Relaxed structures: Rh2CoAl

Films of Rh2CoAl with (11-20) faces were cut to different thicknesses. Each has the bulk's composition, and bare surfaces. The in-plane lattice was held at the bulk's, and all atoms relaxed.

Rh2CoAl (P3m1), spin-polarized, relaxed in PBEsol:
{"group": "P3m1", "cell": {"a": 2.682, "c": 8.176}, "sites": [["Al", "1a", 0, 0, 0.5084], ["Co", "1c", "2/3", "1/3", 0.7429], ["Rh", "1a", 0, 0, 0.9878], ["Rh", "1b", "1/3", "2/3", 0.2609]]}

The (11-20) surface of Rh2CoAl (P3m1), 4.0 Å film, spin-polarized, relaxed in r2SCAN:
12
Lattice="8.2705 0 0 0 4.6715 0 0 0 15.6828" pbc="T T F"
Al 4.218 2.389 6.41
Rh 6.074 0.823 6.489
Rh 0.03 2.38 6.583
Co 2.091 3.682 6.73
Rh 0.08 0.034 7.841
Al 4.14 0.072 7.841
Co 2.099 1.523 7.841
Rh 6.071 3.182 7.841
Co 2.091 3.682 8.953
Rh 0.03 2.38 9.1
Rh 6.074 0.823 9.194
Al 4.218 2.389 9.273

The (11-20) surface of Rh2CoAl (P3m1), 4.0 Å film, spin-polarized, relaxed in PBEsol:
12
Lattice="8.1757 0 0 0 4.646 0 0 0 15.6828" pbc="T T F"
Al 4.11 2.36 6.406
Rh 6.023 0.857 6.537
Rh 0.063 2.335 6.624
Co 2.07 3.692 6.749
Rh 0.065 0.023 7.841
Al 4.071 0.059 7.841
Co 2.117 1.472 7.841
Rh 6.006 3.187 7.841
Co 2.07 3.692 8.934
Rh 6.023 0.857 9.146
Rh 0.063 2.335 9.059
Al 4.11 2.36 9.277

The (11-20) surface of Rh2CoAl (P3m1), 5.4 Å film, spin-polarized, relaxed in r2SCAN:
16
Lattice="8.2705 0 0 0 4.6715 0 0 0 17.0242" pbc="T T F"
Rh 6.064 0.809 6.428
Al 4.217 2.401 6.359
Rh 0.05 2.364 6.608
Co 2.119 3.712 6.848
Rh 0.037 0.017 7.777
Al 4.164 0.072 7.767
Co 2.084 1.508 7.808
Rh 6.077 3.131 7.825
Rh 6.077 0.795 9.199
Rh 0.037 2.353 9.247
Co 2.084 3.844 9.216
Al 4.164 2.407 9.257
Co 2.119 1.377 10.176
Rh 0.05 0.028 10.416
Rh 6.064 3.145 10.596
Al 4.217 0.065 10.665

The (11-20) surface of Rh2CoAl (P3m1), 5.4 Å film, spin-polarized, relaxed in PBEsol:
16
Lattice="8.1757 0 0 0 4.646 0 0 0 17.0242" pbc="T T F"
Al 4.104 2.377 6.365
Rh 6.024 0.867 6.49
Rh 0.061 2.341 6.711
Co 2.082 3.655 6.897
Rh 0.048 0.029 7.72
Al 4.085 0.059 7.736
Co 2.104 1.452 7.826
Rh 6.019 3.159 7.845
Rh 6.019 0.836 9.179
Co 2.104 3.775 9.198
Rh 0.048 2.352 9.304
Al 4.085 2.382 9.288
Co 2.082 1.332 10.127
Rh 0.061 0.018 10.313
Rh 6.024 3.19 10.534
Al 4.104 0.054 10.66

The (11-20) surface of Rh2CoAl (P3m1), 6.7 Å film, spin-polarized, relaxed in r2SCAN:
20
Lattice="8.2705 0 0 0 4.6715 0 0 0 18.3657" pbc="T T F"
Al 4.212 2.384 6.353
Rh 6.078 0.819 6.458
Rh 0.043 2.36 6.627
Co 2.114 3.682 6.843
Al 4.155 0.061 7.731
Rh 0.07 0.011 7.798
Rh 6.068 3.15 7.819
Co 2.104 1.504 7.895
Rh 6.066 0.809 9.183
Rh 0.073 2.34 9.183
Al 4.113 2.393 9.183
Co 2.09 3.889 9.183
Co 2.104 1.504 10.471
Rh 6.068 3.15 10.546
Rh 0.07 0.011 10.567
Al 4.155 0.061 10.634
Co 2.114 3.682 11.523
Rh 0.043 2.36 11.739
Rh 6.078 0.819 11.907
Al 4.212 2.384 12.013

The (11-20) surface of Rh2CoAl (P3m1), 6.7 Å film, spin-polarized, relaxed in PBEsol:
20
Lattice="8.1757 0 0 0 4.646 0 0 0 18.3657" pbc="T T F"
Al 4.121 2.361 6.35
Rh 6.042 0.821 6.497
Rh 0.051 2.333 6.66
Co 2.091 3.648 6.871
Al 4.074 0.057 7.722
Rh 0.067 0.02 7.815
Rh 6.013 3.144 7.824
Co 2.104 1.485 7.884
Rh 6.016 0.808 9.183
Rh 0.075 2.353 9.183
Al 4.022 2.373 9.183
Co 2.082 3.9 9.183
Co 2.104 1.485 10.481
Rh 6.013 3.144 10.542
Rh 0.067 0.02 10.551
Al 4.074 0.057 10.644
Co 2.091 3.648 11.494
Rh 0.051 2.333 11.705
Rh 6.042 0.821 11.868
Al 4.121 2.361 12.016

The (11-20) surface of Rh2CoAl (P3m1), 8.0 Å film, spin-polarized, relaxed in r2SCAN:
24
Lattice="8.2705 0 0 0 4.6715 0 0 0 19.7071" pbc="T T F"
Al 4.223 2.41 6.307
Rh 6.097 0.843 6.445
Rh 0.048 2.34 6.638
Co 2.136 3.629 6.934
Al 4.151 0.073 7.682
Rh 6.071 3.173 7.796
Rh 0.081 4.656 7.846
Co 2.095 1.456 7.899
Rh 6.044 0.81 9.133
Al 4.12 2.411 9.141
Rh 0.061 2.359 9.178
Co 2.09 3.87 9.298
Co 2.09 1.534 10.409
Rh 0.061 0.024 10.529
Al 4.12 0.075 10.566
Rh 6.044 3.146 10.574
Co 2.095 3.792 11.808
Rh 6.071 0.837 11.911
Rh 0.081 2.32 11.861
Al 4.151 2.409 12.025
Co 2.136 1.293 12.773
Rh 0.048 0.004 13.069
Rh 6.097 3.178 13.262
Al 4.223 0.074 13.4

The (11-20) surface of Rh2CoAl (P3m1), 8.0 Å film, spin-polarized, relaxed in PBEsol:
24
Lattice="8.1757 0 0 0 4.646 0 0 0 19.7071" pbc="T T F"
Al 4.132 2.372 6.322
Rh 6.062 0.845 6.486
Rh 0.061 2.322 6.673
Co 2.108 3.602 6.957
Al 4.079 0.066 7.682
Rh 6.017 3.159 7.818
Co 2.101 1.445 7.892
Rh 0.077 4.642 7.866
Al 4.02 2.391 9.144
Rh 5.99 0.814 9.154
Rh 0.063 2.334 9.192
Co 2.081 3.883 9.276
Co 2.081 1.56 10.431
Rh 0.063 0.011 10.515
Al 4.02 0.068 10.563
Rh 5.99 3.137 10.553
Rh 0.077 2.319 11.841
Co 2.101 3.768 11.815
Rh 6.017 0.836 11.889
Al 4.079 2.389 12.025
Co 2.108 1.279 12.75
Rh 0.061 4.645 13.034
Rh 6.062 3.168 13.221
Al 4.132 0.049 13.385
